Eu3Ga2P4 (C2/c)

The starting structure is Materials Project mp-1189104.

VASP relaxed the atoms and the lattice in PBE+U, with PBE PAW potentials (P, Ga_d, Eu), a 520 eV cutoff, Gaussian smearing of 0.1 eV, U = 6 eV on Eu f and 3×3×4 k-points along the computed cell's own vectors. The spins are collinear and spin–orbit coupling is left out, so no moment has an orbital part. An atom's moment is the part within a sphere round it, so the atoms' moments needn't add up to the cell's. In a test, a search of spin orders like the one below ended with antiparallel spins for three in four known antiferromagnets, and with parallel ones for seven in eight ferromagnets.

Computing times, on virtual CPUs of a shared server
Method | k-points | Work | Runs | Total CPU time
PBE+U (VASP) | 3×3×4 | 1 cell of 18 atoms, relaxed | 6 | 41 h
A total includes any relaxation, mostly from another method's geometry, and further runs for band edges, spin states, other properties or references, whose cells and meshes can differ.

The PBE+U formation energy is against the pure elements, each relaxed by the same method, and has no fitted corrections. In a test on known compounds, such values lay typically 0.05 eV per atom from measured enthalpies, and over 0.18 in one case of ten. It doesn't show whether the crystal is stable against other compounds.

The crystal is monoclinic, C2/c (No. 15), with a = 13.112 Å, b = 10.185 Å, c = 6.637 Å, β = 90.2°. These and the sites are of the conventional cell, and the computed one has 18 atoms.

Element | Site | Position | Spin moment in PBE+U (μB)
P | 8f | 0.3827, 0.1752, 0.0234 | −0.04
P | 8f | 0.1563, 0.0847, 0.4300 | −0.04
Ga | 8f | 0.2033, 0.1212, 0.0856 | −0.01
Eu | 8f | 0.1229, 0.3727, 0.4639 | 6.73
Eu | 4e | 0, 0.1002, 3/4 | 6.72

Property | Method and value
Net spin moment of the 18-atom cell | PBE+U gives 42.00 μB
Formation energy | PBE+U gives −0.890 eV/atom
Volume | PBE+U gives 24.62 Å³ per atom

In PBE+U the state given has parallel spins, and a gap at the computed k-points. Its spins started with sizes of 7 μB on Eu. The crystal was first relaxed from a start with parallel spins, and two other patterns of signs were then tried at that geometry. The first state is the one given. The nearest other had antiparallel spins that don't cancel, with a net moment of 28.00 μB for this cell, and lay 2 meV per atom of Eu above it. So small a difference leaves the true order open. The relaxation kept the symmetry of the atoms and their starting spins. Any distortions of under 0.02 Å were then averaged out.

The measured ordered moment of Eu is 6.6 μB (Tsujii et al., 2012; it includes the orbital moment).